Relaxed structures: Cu2ZnSiS4

In Cu2ZnSiS4, one Zn atom in 4 was replaced by B, Sb or Bi. All runs used one cell of 32 atoms, in which the atoms and the lattice relaxed.

B substituting for Zn in Cu2ZnSiS4 (Pmn21), 1 in 4, relaxed in r2SCAN:
32
Lattice="0 6.3174 6.016 0 -6.3069 6.0049 7.3544 0.0053 6.0105" pbc="T T T"
Cu 1.824 1.143 3.014
Zn 0 -2.099 3.121
S 1.93 -1.013 3.816
S 0 2.28 3.801
Cu 5.56 -1.115 5.889
Si 0 2.194 6.037
Zn 3.683 2.207 6.023
Si 0 -4.245 6.137
Cu 1.747 -1.121 6.079
S 1.71 1.097 6.72
S 1.757 -5.288 6.758
S 5.597 1.025 6.764
S 0 4.153 6.809
S 3.695 -1.978 6.911
S 0 -2.246 7.065
Cu 1.75 1.002 9.01
Cu 5.53 1.148 9.025
B 0 -2.222 9.065
Si 3.667 -2.062 9.066
Si 3.687 4.25 9.071
S 1.652 -1.236 9.644
S 5.702 5.076 9.65
S 3.741 -4.117 9.705
S 3.613 2.195 9.711
S 5.424 -1.007 9.827
S 0 2.088 10.018
Cu 1.795 -1.109 11.899
Zn 3.671 2.213 12.034
Cu 5.608 -1.116 12.089
S 5.645 1.102 12.73
S 3.66 -1.973 12.921
Cu 5.604 1.007 15.02

B substituting for Zn in Cu2ZnSiS4 (Pmn21), 1 in 4, relaxed in PBEsol:
32
Lattice="0 6.2559 5.9749 0 -6.2481 5.9666 7.3149 0.0039 5.9708" pbc="T T T"
Cu 1.81 1.139 2.992
Zn 0 -2.086 3.101
S 1.903 -0.988 3.804
S 0 2.256 3.755
Cu 5.532 -1.114 5.851
Cu 1.739 -1.116 6.044
Si 0 2.168 5.994
Zn 3.663 2.182 5.98
Si 0 -4.204 6.1
S 1.76 -5.253 6.72
S 5.555 0.999 6.724
S 1.713 1.07 6.687
S 3.677 -1.95 6.847
S 0 4.133 6.766
S 0 -2.197 7.015
Cu 1.743 0.994 8.949
B 0 -2.188 9.002
Si 3.651 -2.042 9.012
Cu 5.504 1.143 8.963
Si 3.664 4.21 9.016
S 3.723 -4.109 9.638
S 1.626 -1.212 9.588
S 3.592 2.143 9.642
S 5.689 5.04 9.592
S 5.412 -0.984 9.775
S 0 2.05 9.932
Cu 1.783 -1.11 11.822
Cu 5.575 -1.112 12.015
Zn 3.652 2.186 11.95
S 5.602 1.074 12.658
S 3.638 -1.946 12.818
Cu 5.572 0.998 14.92

B substituting for Zn in Cu2ZnSiS4 (Pmn21), 1 in 4, relaxed in HSE06:
32
Lattice="0 6.3933 6.0401 0 -6.3865 6.033 7.3847 0.0034 6.0366" pbc="T T T"
Cu 1.841 1.153 3.035
Zn 0 -2.114 3.154
S 1.969 -1.038 3.818
S 0 2.321 3.831
S 0 -4.252 4.053
Cu 5.593 -1.129 5.916
Zn 3.702 2.247 6.05
Cu 1.75 -1.133 6.11
Si 0 2.226 6.059
Si 0 -4.306 6.181
S 1.705 1.125 6.723
S 1.757 -5.347 6.779
S 5.627 1.043 6.783
S 0 4.173 6.844
S 3.709 -2.012 6.954
S 0 -2.317 7.113
Cu 1.733 1.012 9.046
B 0 -2.274 9.109
Si 3.67 -2.1 9.103
Cu 5.544 1.156 9.071
Si 3.715 4.29 9.106
S 3.764 -4.144 9.746
S 1.637 -1.278 9.666
S 3.621 2.246 9.75
S 5.748 5.112 9.669
S 5.416 -1.034 9.854
Cu 1.791 -1.125 11.953
Cu 5.635 -1.129 12.146
Zn 3.683 2.25 12.087
S 5.68 1.128 12.759
S 3.676 -2.008 12.991
Cu 5.652 1.016 15.083

Sb substituting for Zn in Cu2ZnSiS4 (Pmn21), 1 in 4, spin-polarized, relaxed in r2SCAN:
32
Lattice="0 6.3689 6.1876 0 -6.302 6.1185 7.5843 0.0335 6.1531" pbc="T T T"
Zn 0 -2.321 3.11
Cu 1.843 1.16 3.062
S 1.849 -1.082 3.795
S 0 2.165 4.036
Si 0 -4.264 6.093
Cu 1.867 -1.134 6.114
Cu 5.706 -1.105 6.215
Si 0 2.087 6.213
Zn 3.823 2.201 6.181
S 0 -2.278 6.72
S 1.767 -5.249 6.886
S 1.788 1.058 6.875
S 5.817 1.086 6.921
S 0 4.096 6.948
S 3.782 -2.007 7.104
Cu 1.954 1.146 9.143
Si 3.967 -2.045 9.246
Cu 5.741 1.193 9.215
Si 3.618 4.291 9.281
Sb 0 -1.556 9.69
S 3.787 -4.058 9.938
S 5.736 -1.048 9.948
S 3.798 2.277 9.973
S 0 1.868 10.117
S 2.495 -0.849 10.158
S 5.089 5.486 10.192
Cu 5.718 -1.101 12.267
Zn 3.761 2.234 12.334
Cu 1.878 -1.071 12.368
S 5.796 1.091 13.028
S 3.802 -1.974 13.258
Cu 5.631 1.179 15.296

Sb substituting for Zn in Cu2ZnSiS4 (Pmn21), 1 in 4, spin-polarized, relaxed in PBEsol:
32
Lattice="0 6.3005 6.1261 0 -6.2401 6.0637 7.5392 0.0302 6.0949" pbc="T T T"
Cu 1.827 1.143 3.045
Zn 0 -2.302 3.079
S 1.823 -1.062 3.783
S 0 2.156 3.958
Si 0 -4.225 6.059
Cu 1.847 -1.143 6.069
Cu 5.687 -1.1 6.141
Si 0 2.06 6.132
Zn 3.799 2.165 6.112
S 0 -2.238 6.742
S 1.772 -5.215 6.841
S 1.789 1.028 6.805
S 5.768 1.055 6.872
S 0 4.071 6.875
S 3.766 -1.98 7.005
Cu 1.929 1.133 9.046
Cu 5.712 1.173 9.14
Si 3.953 -2.034 9.151
Si 3.586 4.236 9.182
Sb 0 -1.462 9.611
S 3.763 -4.054 9.832
S 5.717 -1.031 9.878
S 3.776 2.217 9.864
S 0 1.826 10.016
S 2.495 -0.82 10.071
S 5.044 5.45 10.103
Cu 1.852 -1.07 12.235
Cu 5.692 -1.113 12.163
Zn 3.74 2.195 12.207
S 5.75 1.058 12.9
S 3.773 -1.949 13.1
Cu 5.61 1.163 15.141

Sb substituting for Zn in Cu2ZnSiS4 (Pmn21), 1 in 4, spin-polarized, relaxed in HSE06:
32
Lattice="0 6.4293 6.2281 0 -6.3558 6.1525 7.6352 0.0367 6.1903" pbc="T T T"
Zn 0 -2.354 3.135
Cu 1.862 1.178 3.075
S 1.873 -1.109 3.799
S 0 2.22 4.085
Si 0 -4.299 6.124
Cu 1.876 -1.144 6.153
Zn 3.852 2.238 6.225
Cu 5.736 -1.11 6.259
Si 0 2.122 6.259
S 0 -2.319 6.76
S 1.766 -5.279 6.906
S 1.784 1.091 6.899
S 5.869 1.113 6.944
S 0 4.12 6.992
S 3.811 -2.027 7.169
Cu 1.971 1.163 9.2
Si 3.992 -2.063 9.306
Cu 5.773 1.214 9.266
Si 3.643 4.329 9.344
Sb 0 -1.596 9.758
S 3.819 -4.07 10.003
S 5.762 -1.072 9.989
S 3.817 2.322 10.041
S 2.503 -0.878 10.199
S 0 1.887 10.196
S 5.132 5.514 10.237
Cu 5.759 -1.107 12.343
Cu 1.899 -1.073 12.45
Zn 3.784 2.274 12.415
S 5.852 1.128 13.089
S 3.825 -1.99 13.359
Cu 5.664 1.2 15.39

Bi substituting for Zn in Cu2ZnSiS4 (Pmn21), 1 in 4, spin-polarized, relaxed in r2SCAN:
32
Lattice="0 6.4242 6.2018 0 -6.3934 6.1699 7.5057 0.0154 6.1858" pbc="T T T"
Zn 0 -2.323 3.093
Cu 1.866 1.138 3.099
S 1.887 -1.099 3.81
S 0 1.918 4.144
Si 0 -4.376 6.128
Cu 1.934 -1.068 6.124
Si 0 2.035 6.227
Zn 3.762 2.227 6.246
Cu 5.629 -1.131 6.308
S 0 -2.274 6.485
S 0 4.092 6.933
S 1.755 -5.315 6.973
S 1.803 1.066 6.989
S 5.751 1.094 6.989
S 3.718 -2.055 7.207
Bi 0 -1.633 9.033
Cu 1.962 1.141 9.255
Cu 5.639 1.153 9.285
Si 3.847 -2.096 9.366
Si 3.659 4.312 9.382
S 5.619 -1.084 9.996
S 3.728 -4.116 10.056
S 3.777 2.293 10.072
S 0 1.915 10.179
S 2.336 -0.909 10.268
S 5.17 5.5 10.284
Cu 5.572 -1.053 12.31
Zn 3.743 2.243 12.432
Cu 1.877 -1.115 12.494
S 5.703 1.082 13.175
S 3.788 -2.04 13.393
Cu 5.544 1.156 15.441

Bi substituting for Zn in Cu2ZnSiS4 (Pmn21), 1 in 4, spin-polarized, relaxed in PBEsol:
32
Lattice="0 6.3588 6.1632 0 -6.3205 6.1233 7.4597 0.0192 6.1432" pbc="T T T"
Zn 0 -2.285 3.09
Cu 1.849 1.14 3.085
S 1.873 -1.057 3.797
S 0 1.96 4.085
Si 0 -4.335 6.081
Cu 1.927 -1.061 6.087
Si 0 2.022 6.189
Zn 3.743 2.202 6.196
Cu 5.599 -1.115 6.276
S 0 -2.223 6.401
S 1.757 -5.267 6.939
S 1.805 1.045 6.945
S 0 4.077 6.905
S 5.702 1.073 6.959
S 3.699 -2.02 7.135
Bi 0 -1.597 8.943
Cu 1.934 1.114 9.19
Cu 5.611 1.159 9.228
Si 3.821 -2.072 9.3
Si 3.639 4.268 9.32
S 5.587 -1.038 9.941
S 3.715 -4.101 9.975
S 3.745 2.238 9.995
S 0 1.888 10.087
S 2.303 -0.895 10.216
S 5.157 5.445 10.236
Cu 5.533 -1.041 12.23
Zn 3.716 2.221 12.34
Cu 1.861 -1.096 12.419
S 5.655 1.064 13.089
S 3.76 -2.001 13.278
Cu 5.525 1.133 15.333

Bi substituting for Zn in Cu2ZnSiS4 (Pmn21), 1 in 4, spin-polarized, relaxed in HSE06:
32
Lattice="0 6.4867 6.2314 0 -6.4591 6.2028 7.5531 0.0138 6.2171" pbc="T T T"
Zn 0 -2.365 3.116
Cu 1.872 1.152 3.118
S 1.903 -1.132 3.817
S 0 1.958 4.179
Si 0 -4.416 6.167
Cu 1.947 -1.078 6.155
Cu 5.666 -1.152 6.338
Si 0 2.057 6.257
Zn 3.782 2.256 6.282
S 0 -2.319 6.55
S 1.755 -5.357 6.988
S 1.796 1.088 7.012
S 5.798 1.116 7.003
S 0 4.099 6.971
S 3.744 -2.088 7.261
Bi 0 -1.655 9.09
Cu 1.979 1.16 9.304
Cu 5.681 1.165 9.335
Si 3.876 -2.122 9.412
Si 3.677 4.351 9.427
S 5.65 -1.118 10.034
S 3.753 -4.133 10.112
S 3.8 2.34 10.126
S 2.355 -0.937 10.289
S 0 1.933 10.254
S 5.198 5.536 10.303
Cu 5.606 -1.064 12.372
Zn 3.772 2.27 12.499
Cu 1.887 -1.138 12.555
S 5.757 1.102 13.229
S 3.809 -2.074 13.478
Cu 5.574 1.174 15.521
